Relaxed structures: Al6N5P

One point defect at a time was put into Al6N5P: P-on-N antisite (site 1 of 5); N vacancy (site 2 of 5). The perfect cell has 36 atoms. Its lattice was held, and the atoms relaxed.

A neutral P-on-N antisite (site 1 of 5) in Al6N5P (P3m1), 36-atom cell, relaxed in PBEsol (Quantum ESPRESSO):
{"group": "P31m", "cell": {"a": 5.55, "c": 15.871}, "sites": [["Al", "1a", 0, 0, 0.1823], ["Al", "1a", 0, 0, 0.4923], ["Al", "1a", 0, 0, 0.8446], ["Al", "2b", "1/3", "2/3", 0.1853], ["Al", "2b", "1/3", "2/3", 0.4861], ["Al", "2b", "1/3", "2/3", 0.7977], ["Al", "3c", 0, 0.3307, 0.3362], ["Al", "3c", 0, 0.3379, 0.0323], ["Al", "3c", 0, 0.3677, 0.6403], ["N", "1a", 0, 0, 0.0624], ["N", "1a", 0, 0, 0.3724], ["N", "2b", "1/3", "2/3", 0.067], ["N", "2b", "1/3", "2/3", 0.3681], ["N", "2b", "1/3", "2/3", 0.6784], ["N", "3c", 0, 0.331, 0.2175], ["N", "3c", 0, 0.3393, 0.5217], ["P", "1a", 0, 0, 0.6996], ["P", "3c", 0, 0.3757, 0.8859]]}

A neutral N vacancy (site 2 of 5) in Al6N5P (P3m1), 36-atom cell, relaxed in PBEsol (Quantum ESPRESSO):
{"group": "P31m", "cell": {"a": 5.55, "c": 15.871}, "sites": [["Al", "1a", 0, 0, 0.1841], ["Al", "1a", 0, 0, 0.4846], ["Al", "1a", 0, 0, 0.8033], ["Al", "2b", "1/3", "2/3", 0.1853], ["Al", "2b", "1/3", "2/3", 0.4921], ["Al", "2b", "1/3", "2/3", 0.8021], ["Al", "3c", 0, 0.3312, 0.6469], ["Al", "3c", 0, 0.3336, 0.03], ["Al", "3c", 0, 0.3353, 0.3401], ["N", "1a", 0, 0, 0.0636], ["N", "1a", 0, 0, 0.6839], ["N", "2b", "1/3", "2/3", 0.0644], ["N", "2b", "1/3", "2/3", 0.3729], ["N", "2b", "1/3", "2/3", 0.6823], ["N", "3c", 0, 0.3313, 0.2191], ["N", "3c", 0, 0.3318, 0.527], ["P", "3c", 0, 0.3345, 0.88]]}
